Relaxed structures: InGa3Te2Se2

In InGa3Te2Se2, one Ga atom in 12 (next to 1 Ga and 3 Se) was replaced by Fe, Zn or Cd. All runs used one cell of 32 atoms, in which the atoms and the lattice relaxed.

InGa3Te2Se2 (R3m), relaxed in rVV10:
{"group": "R3m", "cell": {"a": 4.082, "c": 49.462}, "sites": [["Ga", "3a", 0, 0, 0.0205], ["Ga", "3a", 0, 0, 0.533], ["Ga", "3a", 0, 0, 0.9703], ["In", "3a", 0, 0, 0.4792], ["Se", "3a", 0, 0, 0.282], ["Se", "3a", 0, 0, 0.8881], ["Te", "3a", 0, 0, 0.3803], ["Te", "3a", 0, 0, 0.7807]]}

InGa3Te2Se2 (R3m), relaxed in r2SCAN+rVV10:
{"group": "R3m", "cell": {"a": 3.977, "c": 49.951}, "sites": [["Ga", "3a", 0, 0, 0.0198], ["Ga", "3a", 0, 0, 0.5321], ["Ga", "3a", 0, 0, 0.9711], ["In", "3a", 0, 0, 0.4799], ["Se", "3a", 0, 0, 0.2833], ["Se", "3a", 0, 0, 0.8867], ["Te", "3a", 0, 0, 0.379], ["Te", "3a", 0, 0, 0.782]]}

Fe substituting for Ga (next to 1 Ga and 3 Se) in InGa3Te2Se2 (R3m), 1 in 12, spin-polarized, relaxed in r2SCAN+D3(BJ):
{"group": "R3m", "cell": {"a": 7.98, "c": 49.58}, "sites": [["Fe", "3a", 0, 0, 0.4651], ["Ga", "3a", 0, 0, 0.0326], ["Ga", "3a", 0, 0, 0.5163], ["Ga", "9b", 0.0009, 0.5005, 0.4717], ["Ga", "9b", 0.1668, 0.3336, 0.3658], ["Ga", "9b", 0.1679, 0.3358, 0.8541], ["In", "3a", 0, 0, 0.98], ["In", "9b", 0.0005, 0.5003, 0.9799], ["Se", "3a", 0, 0, 0.387], ["Se", "3a", 0, 0, 0.7837], ["Se", "9b", 0.0001, 0.5001, 0.3871], ["Se", "9b", 0.0049, 0.5025, 0.7839], ["Te", "3a", 0, 0, 0.2818], ["Te", "3a", 0, 0, 0.8793], ["Te", "9b", 0.1668, 0.3335, 0.6154], ["Te", "9b", 0.1695, 0.339, 0.2122]]}

Fe substituting for Ga (next to 1 Ga and 3 Se) in InGa3Te2Se2 (R3m), 1 in 12, spin-polarized, relaxed in rVV10 (doubtful):
{"group": "R3m", "cell": {"a": 8.178, "c": 48.939}, "sites": [["Fe", "3a", 0, 0, 0.5358], ["Ga", "3a", 0, 0, 0.4844], ["Ga", "3a", 0, 0, 0.9664], ["Ga", "9b", 0.0001, 0.5, 0.9665], ["Ga", "9b", 0.1667, 0.3334, 0.8119], ["Ga", "9b", 0.167, 0.334, 0.8628], ["In", "3a", 0, 0, 0.0207], ["In", "9b", 0.167, 0.3341, 0.3543], ["Se", "3a", 0, 0, 0.2177], ["Se", "3a", 0, 0, 0.6114], ["Se", "9b", 0, 0.5, 0.6112], ["Se", "9b", 0.0033, 0.5016, 0.2162], ["Te", "3a", 0, 0, 0.1186], ["Te", "3a", 0, 0, 0.7201], ["Te", "9b", 0.0002, 0.5001, 0.7195], ["Te", "9b", 0.0086, 0.5043, 0.1204]]}

Fe substituting for Ga (next to 1 Ga and 3 Se) in InGa3Te2Se2 (R3m), 1 in 12, spin-polarized, relaxed in r2SCAN+rVV10:
{"group": "R3m", "cell": {"a": 7.98, "c": 49.493}, "sites": [["Fe", "3a", 0, 0, 0.5349], ["Ga", "3a", 0, 0, 0.4837], ["Ga", "3a", 0, 0, 0.9674], ["Ga", "9b", 0.0003, 0.5001, 0.9675], ["Ga", "9b", 0.0024, 0.5012, 0.4792], ["Ga", "9b", 0.1671, 0.3341, 0.8617], ["In", "3a", 0, 0, 0.02], ["In", "9b", 0.1669, 0.3338, 0.3535], ["Se", "3a", 0, 0, 0.2164], ["Se", "3a", 0, 0, 0.6129], ["Se", "9b", 0.1667, 0.3335, 0.9461], ["Se", "9b", 0.1691, 0.3383, 0.5495], ["Te", "3a", 0, 0, 0.1205], ["Te", "3a", 0, 0, 0.7184], ["Te", "9b", 0.0002, 0.5001, 0.7181], ["Te", "9b", 0.0058, 0.5029, 0.121]]}

Zn substituting for Ga (next to 1 Ga and 3 Se) in InGa3Te2Se2 (R3m), 1 in 12, relaxed in r2SCAN+D3(BJ):
{"group": "R3m", "cell": {"a": 7.982, "c": 49.105}, "sites": [["Ga", "3a", 0, 0, 0.0328], ["Ga", "3a", 0, 0, 0.5183], ["Ga", "9b", 0.0001, 0.5, 0.0326], ["Ga", "9b", 0.1681, 0.3363, 0.8538], ["Ga", "9b", 0.1699, 0.3397, 0.804], ["In", "3a", 0, 0, 0.9797], ["In", "9b", 0.0007, 0.5004, 0.9795], ["Se", "3a", 0, 0, 0.3873], ["Se", "3a", 0, 0, 0.7844], ["Se", "9b", 0.0004, 0.5002, 0.3873], ["Se", "9b", 0.0041, 0.5021, 0.7835], ["Te", "3a", 0, 0, 0.2811], ["Te", "3a", 0, 0, 0.879], ["Te", "9b", 0.1668, 0.3335, 0.6147], ["Te", "9b", 0.168, 0.336, 0.2129], ["Zn", "3a", 0, 0, 0.4687]]}

Zn substituting for Ga (next to 1 Ga and 3 Se) in InGa3Te2Se2 (R3m), 1 in 12, relaxed in rVV10:
{"group": "R3m", "cell": {"a": 8.172, "c": 48.971}, "sites": [["Ga", "3a", 0, 0, 0.4818], ["Ga", "3a", 0, 0, 0.9665], ["Ga", "9b", 0.0033, 0.5016, 0.4788], ["Ga", "9b", 0.0059, 0.5029, 0.5298], ["Ga", "9b", 0.1667, 0.3334, 0.3001], ["In", "3a", 0, 0, 0.0209], ["In", "9b", 0.1672, 0.3344, 0.3545], ["Se", "3a", 0, 0, 0.2168], ["Se", "3a", 0, 0, 0.6115], ["Se", "9b", 0.1669, 0.3339, 0.9448], ["Se", "9b", 0.1688, 0.3377, 0.5511], ["Te", "3a", 0, 0, 0.1197], ["Te", "3a", 0, 0, 0.7202], ["Te", "9b", 0.0002, 0.5001, 0.7197], ["Te", "9b", 0.0036, 0.5018, 0.1192], ["Zn", "3a", 0, 0, 0.5325]]}

Zn substituting for Ga (next to 1 Ga and 3 Se) in InGa3Te2Se2 (R3m), 1 in 12, relaxed in r2SCAN+rVV10:
{"group": "R3m", "cell": {"a": 7.981, "c": 49.028}, "sites": [["Ga", "3a", 0, 0, 0.0329], ["Ga", "3a", 0, 0, 0.5183], ["Ga", "9b", 0.0001, 0.5, 0.0327], ["Ga", "9b", 0.1682, 0.3363, 0.8538], ["Ga", "9b", 0.1699, 0.3397, 0.8039], ["In", "3a", 0, 0, 0.9797], ["In", "9b", 0.0007, 0.5003, 0.9795], ["Se", "3a", 0, 0, 0.3875], ["Se", "3a", 0, 0, 0.7842], ["Se", "9b", 0.0005, 0.5002, 0.3875], ["Se", "9b", 0.0041, 0.502, 0.7833], ["Te", "3a", 0, 0, 0.2809], ["Te", "3a", 0, 0, 0.8791], ["Te", "9b", 0.1668, 0.3336, 0.6146], ["Te", "9b", 0.168, 0.336, 0.213], ["Zn", "3a", 0, 0, 0.4686]]}

Cd substituting for Ga (next to 1 Ga and 3 Se) in InGa3Te2Se2 (R3m), 1 in 12, relaxed in r2SCAN+D3(BJ):
{"group": "R3m", "cell": {"a": 8.024, "c": 49.219}, "sites": [["Cd", "3a", 0, 0, 0.5305], ["Ga", "3a", 0, 0, 0.4783], ["Ga", "3a", 0, 0, 0.9672], ["Ga", "9b", 0.0001, 0.5, 0.9676], ["Ga", "9b", 0.0039, 0.5019, 0.4797], ["Ga", "9b", 0.01, 0.505, 0.5296], ["In", "3a", 0, 0, 0.0203], ["In", "9b", 0.1668, 0.3337, 0.3539], ["Se", "3a", 0, 0, 0.2149], ["Se", "3a", 0, 0, 0.6132], ["Se", "9b", 0.1671, 0.3342, 0.9464], ["Se", "9b", 0.1758, 0.3516, 0.5513], ["Te", "3a", 0, 0, 0.1216], ["Te", "3a", 0, 0, 0.7186], ["Te", "9b", 0.0005, 0.5003, 0.7184], ["Te", "9b", 0.1681, 0.3361, 0.4529]]}

Cd substituting for Ga (next to 1 Ga and 3 Se) in InGa3Te2Se2 (R3m), 1 in 12, relaxed in rVV10:
{"group": "R3m", "cell": {"a": 8.221, "c": 49.013}, "sites": [["Cd", "3a", 0, 0, 0.032], ["Ga", "3a", 0, 0, 0.4665], ["Ga", "3a", 0, 0, 0.9785], ["Ga", "9b", 0.0002, 0.5001, 0.4669], ["Ga", "9b", 0.0037, 0.5018, 0.9788], ["Ga", "9b", 0.0089, 0.5044, 0.03], ["In", "3a", 0, 0, 0.521], ["In", "9b", 0.1669, 0.3337, 0.8546], ["Se", "3a", 0, 0, 0.112], ["Se", "3a", 0, 0, 0.7162], ["Se", "9b", 0.1671, 0.3343, 0.4452], ["Se", "9b", 0.1761, 0.3523, 0.0524], ["Te", "3a", 0, 0, 0.2198], ["Te", "3a", 0, 0, 0.6201], ["Te", "9b", 0.0004, 0.5002, 0.2196], ["Te", "9b", 0.1674, 0.3348, 0.9517]]}

Cd substituting for Ga (next to 1 Ga and 3 Se) in InGa3Te2Se2 (R3m), 1 in 12, relaxed in r2SCAN+rVV10:
{"group": "R3m", "cell": {"a": 8.022, "c": 49.134}, "sites": [["Cd", "3a", 0, 0, 0.5305], ["Ga", "3a", 0, 0, 0.4782], ["Ga", "3a", 0, 0, 0.9672], ["Ga", "9b", 0.0001, 0.5001, 0.9675], ["Ga", "9b", 0.004, 0.502, 0.4797], ["Ga", "9b", 0.0101, 0.505, 0.5296], ["In", "3a", 0, 0, 0.0203], ["In", "9b", 0.1668, 0.3337, 0.354], ["Se", "3a", 0, 0, 0.2151], ["Se", "3a", 0, 0, 0.613], ["Se", "9b", 0.1671, 0.3342, 0.9463], ["Se", "9b", 0.1757, 0.3514, 0.5515], ["Te", "3a", 0, 0, 0.1215], ["Te", "3a", 0, 0, 0.7188], ["Te", "9b", 0.0005, 0.5003, 0.7186], ["Te", "9b", 0.1681, 0.3362, 0.4527]]}
